Relaxed structures: LuNbCo4

Superlattices of LuNbCo4 and LuVCo4 were built with (110) interfaces. Each has n planes of Nb and then n of V, and n was varied. Each stands free: its atoms and lattice relaxed, so the two kinds of layer share one in-plane lattice. The two pure crystals are given unstrained, in the same structure.

LuNbCo4 (F-43m), relaxed in PBEsol (VASP):
{"group": "F-43m", "cell": {"a": 6.761}, "sites": [["Co", "16e", 0.1255, 0.1255, 0.6255], ["Lu", "4a", 0, 0, 0], ["Nb", "4c", 0.25, 0.25, 0.25]]}

Lu2NbVCo8 (P-4m2), 1 + 1 superlattice, spin-polarized, relaxed in r2SCAN (GPAW) (doubtful):
{"group": "P-4m2", "cell": {"a": 4.831, "c": 7.072}, "sites": [["Co", "4j", 0, 0.2507, 0.6277], ["Co", "4k", 0.2451, 0.5, 0.8792], ["Lu", "2g", 0, 0.5, 0.2627], ["Nb", "1a", 0, 0, 0], ["V", "1c", 0.5, 0.5, 0.5]]}

LuVCo4 (F-43m), spin-polarized, relaxed in r2SCAN (GPAW) (doubtful):
{"group": "F-43m", "cell": {"a": 6.892}, "sites": [["Co", "16e", 0.1242, 0.1242, 0.6242], ["Lu", "4a", 0, 0, 0], ["V", "4c", 0.25, 0.25, 0.25]]}
